Relaxed structures: Sn2BiNbO6

Biaxial strain was applied to a sheet of Sn2BiNbO6 in its plane. Positive strain is tensile. Only the atoms relaxed in the strained cells.

A sheet of Sn2BiNbO6, relaxed in r2SCAN (VASP):
10
Lattice="5.5557 0 0 -2.7778 4.8114 0 0 0 17.4059" pbc="T T F"
Sn 0 0 6.51
O 3.709 0.23 7.592
O 1.122 1.484 7.592
O 3.502 3.097 7.592
Nb 2.778 1.604 8.715
Bi 0 3.208 8.715
O 1.846 0.23 9.839
O 4.433 1.484 9.839
O 2.054 3.097 9.839
Sn 0 0 10.92

A sheet of Sn2BiNbO6, relaxed in PBEsol (GPAW):
10
Lattice="5.5513 0 0 -2.7757 4.8076 0 0 0 17.4059" pbc="T T F"
Sn 0 0 6.539
O 3.693 0.228 7.595
O 1.126 1.495 7.595
O 3.507 3.085 7.595
Nb 2.776 1.603 8.715
Bi 0 3.205 8.715
O 1.858 0.228 9.836
O 4.425 1.495 9.836
O 2.044 3.085 9.836
Sn 0 0 10.892

A sheet of Sn2BiNbO6, +0.8% biaxial strain in its plane, relaxed in r2SCAN (VASP):
10
Lattice="5.6002 0 0 -2.8001 4.8499 0 0 0 17.4059" pbc="T T F"
Sn 0 0 6.538
O 3.733 0.231 7.601
O 1.133 1.502 7.601
O 3.534 3.117 7.601
Nb 2.8 1.617 8.715
Bi 0 3.233 8.715
O 1.867 0.231 9.83
O 4.467 1.502 9.83
O 2.066 3.117 9.83
Sn 0 0 10.893

A sheet of Sn2BiNbO6, +0.8% biaxial strain in its plane, relaxed in PBEsol (GPAW):
10
Lattice="5.5959 0 0 -2.7979 4.8462 0 0 0 17.4059" pbc="T T F"
Sn 0 0 6.568
O 3.717 0.228 7.604
O 1.137 1.513 7.604
O 3.54 3.105 7.604
Nb 2.798 1.615 8.715
Bi 0 3.231 8.715
O 1.879 0.228 9.827
O 4.459 1.513 9.827
O 2.056 3.105 9.827
Sn 0 0 10.863

A sheet of Sn2BiNbO6, +1.6% biaxial strain in its plane, relaxed in r2SCAN (VASP):
10
Lattice="5.6447 0 0 -2.8223 4.8884 0 0 0 17.4059" pbc="T T F"
Sn 0 0 6.566
O 3.756 0.231 7.61
O 1.145 1.52 7.61
O 3.566 3.137 7.61
Nb 2.822 1.629 8.715
Bi 0 3.259 8.715
O 1.888 0.231 9.821
O 4.5 1.52 9.821
O 2.078 3.137 9.821
Sn 0 0 10.865

A sheet of Sn2BiNbO6, +1.6% biaxial strain in its plane, relaxed in PBEsol (GPAW):
10
Lattice="5.6403 0 0 -2.8202 4.8846 0 0 0 17.4059" pbc="T T F"
Sn 0 0 6.597
O 3.74 0.229 7.613
O 1.148 1.531 7.613
O 3.572 3.124 7.613
Nb 2.82 1.628 8.715
Bi 0 3.256 8.715
O 1.9 0.229 9.818
O 4.492 1.531 9.818
O 2.068 3.124 9.818
Sn 0 0 10.834

A sheet of Sn2BiNbO6, +3.2% biaxial strain in its plane, relaxed in r2SCAN (VASP):
10
Lattice="5.7336 0 0 -2.8668 4.9654 0 0 0 17.4059" pbc="T T F"
Sn 0 0 6.621
O 3.803 0.233 7.628
O 1.167 1.555 7.628
O 3.63 3.177 7.628
Nb 2.867 1.655 8.715
Bi 0 3.31 8.715
O 1.93 0.233 9.803
O 4.566 1.555 9.803
O 2.104 3.177 9.803
Sn 0 0 10.81

A sheet of Sn2BiNbO6, +3.2% biaxial strain in its plane, relaxed in PBEsol (GPAW):
10
Lattice="5.7291 0 0 -2.8646 4.9616 0 0 0 17.4059" pbc="T T F"
Sn 0 0 6.654
O 3.786 0.231 7.631
O 1.171 1.567 7.631
O 3.636 3.164 7.631
Nb 2.865 1.654 8.715
Bi 0 3.308 8.715
O 1.943 0.231 9.8
O 4.558 1.567 9.8
O 2.093 3.164 9.8
Sn 0 0 10.776
